Relaxed structures: NiAl

Biaxial strain was applied to NiAl in the (110) plane. Positive strain is tensile. The atoms and the rest of the lattice relaxed, so that the only stress is the imposed one.

NiAl (Pm-3m), -1% biaxial strain in the (110) plane, relaxed in PBE (Quantum ESPRESSO):
{"group": "Cmmm", "cell": {"a": 4.051, "b": 4.118, "c": 2.865}, "sites": [["Al", "2c", 0, 0.5, 0.5], ["Ni", "2a", 0, 0, 0]]}

NiAl (Pm-3m), -2% biaxial strain in the (110) plane, relaxed in PBE (Quantum ESPRESSO):
{"group": "Cmmm", "cell": {"a": 4.01, "b": 4.138, "c": 2.836}, "sites": [["Al", "2c", 0, 0.5, 0.5], ["Ni", "2a", 0, 0, 0]]}

NiAl (Pm-3m), -3% biaxial strain in the (110) plane, relaxed in PBE (Quantum ESPRESSO):
{"group": "Cmmm", "cell": {"a": 3.969, "b": 4.166, "c": 2.807}, "sites": [["Al", "2c", 0, 0.5, 0.5], ["Ni", "2a", 0, 0, 0]]}

NiAl (Pm-3m), -3% biaxial strain in the (110) plane, other dimensions held, relaxed in PBE (Quantum ESPRESSO):
{"group": "Cmmm", "cell": {"a": 3.969, "b": 4.092, "c": 2.807}, "sites": [["Al", "2c", 0, 0.5, 0.5], ["Ni", "2a", 0, 0, 0]]}
